Relaxed structures: Na2Li2SSe

In Na2Li2SSe, every Li atom was replaced by K or Rb. Each began in the structure of Na2Li2SSe, and the atoms and the lattice relaxed within its symmetry.

Na2Li2SSe (P4mm), relaxed in HSE06 (VASP):
{"group": "P4mm", "cell": {"a": 4.101, "c": 6.649}, "sites": [["Li", "2c", 0, 0.5, 0.663], ["Na", "1a", 0, 0, 0.9992], ["Na", "1b", 0.5, 0.5, 0.2987], ["S", "1b", 0.5, 0.5, 0.8705], ["Se", "1a", 0, 0, 0.4351]]}

Na2Li2SSe (P4mm), relaxed in PBEsol (Quantum ESPRESSO):
{"group": "P4mm", "cell": {"a": 4.079, "c": 6.635}, "sites": [["Li", "2c", 0, 0.5, 0.663], ["Na", "1a", 0, 0, 0.9998], ["Na", "1b", 0.5, 0.5, 0.2982], ["S", "1b", 0.5, 0.5, 0.871], ["Se", "1a", 0, 0, 0.4346]]}

Na2Li2SSe (P4mm), relaxed in r2SCAN+rVV10 (VASP):
{"group": "P4mm", "cell": {"a": 4.08, "c": 6.615}, "sites": [["Li", "2c", 0, 0.5, 0.664], ["Na", "1a", 0, 0, 0.9982], ["Na", "1b", 0.5, 0.5, 0.2967], ["S", "1b", 0.5, 0.5, 0.8729], ["Se", "1a", 0, 0, 0.4338]]}

Na2K2SSe (P4mm), unstable to distortion according to a learned potential, relaxed in PBEsol (Quantum ESPRESSO):
{"group": "P4mm", "cell": {"a": 4.656, "c": 7.889}, "sites": [["K", "2c", 0, 0.5, 0.6622], ["Na", "1a", 0, 0, 0.0422], ["Na", "1b", 0.5, 0.5, 0.257], ["S", "1b", 0.5, 0.5, 0.9138], ["Se", "1a", 0, 0, 0.3921]]}

Na2K2SSe (P4mm), unstable to distortion according to a learned potential, relaxed in r2SCAN (VASP):
{"group": "P4mm", "cell": {"a": 4.677, "c": 7.966}, "sites": [["K", "2c", 0, 0.5, 0.6619], ["Na", "1a", 0, 0, 0.0435], ["Na", "1b", 0.5, 0.5, 0.2566], ["S", "1b", 0.5, 0.5, 0.9155], ["Se", "1a", 0, 0, 0.3902]]}

Na2K2SSe (P4mm), unstable to distortion according to a learned potential, relaxed in r2SCAN+rVV10 (VASP):
{"group": "P4mm", "cell": {"a": 4.618, "c": 7.959}, "sites": [["K", "2c", 0, 0.5, 0.6617], ["Na", "1a", 0, 0, 0.0412], ["Na", "1b", 0.5, 0.5, 0.2595], ["S", "1b", 0.5, 0.5, 0.9173], ["Se", "1a", 0, 0, 0.3883]]}

Na2Rb2SSe (P4mm), unstable to distortion according to a learned potential, relaxed in HSE06 (VASP):
{"group": "P4mm", "cell": {"a": 4.956, "c": 8.156}, "sites": [["Na", "1a", 0, 0, 0.0544], ["Na", "1b", 0.5, 0.5, 0.2442], ["Rb", "2c", 0, 0.5, 0.6624], ["S", "1b", 0.5, 0.5, 0.9174], ["Se", "1a", 0, 0, 0.3887]]}

Na2Rb2SSe (P4mm), unstable to distortion according to a learned potential, relaxed in PBEsol (Quantum ESPRESSO):
{"group": "P4mm", "cell": {"a": 4.829, "c": 8.107}, "sites": [["Na", "1a", 0, 0, 0.0492], ["Na", "1b", 0.5, 0.5, 0.2496], ["Rb", "2c", 0, 0.5, 0.6624], ["S", "1b", 0.5, 0.5, 0.9191], ["Se", "1a", 0, 0, 0.387]]}

Na2Rb2SSe (P4mm), unstable to distortion according to a learned potential, relaxed in r2SCAN (VASP):
{"group": "P4mm", "cell": {"a": 4.88, "c": 8.206}, "sites": [["Na", "1a", 0, 0, 0.0512], ["Na", "1b", 0.5, 0.5, 0.2479], ["Rb", "2c", 0, 0.5, 0.6622], ["S", "1b", 0.5, 0.5, 0.9207], ["Se", "1a", 0, 0, 0.3854]]}

Na2Rb2SSe (P4mm), unstable to distortion according to a learned potential, relaxed in r2SCAN+rVV10 (VASP):
{"group": "P4mm", "cell": {"a": 4.797, "c": 8.202}, "sites": [["Na", "1a", 0, 0, 0.0479], ["Na", "1b", 0.5, 0.5, 0.2508], ["Rb", "2c", 0, 0.5, 0.6623], ["S", "1b", 0.5, 0.5, 0.9231], ["Se", "1a", 0, 0, 0.3831]]}
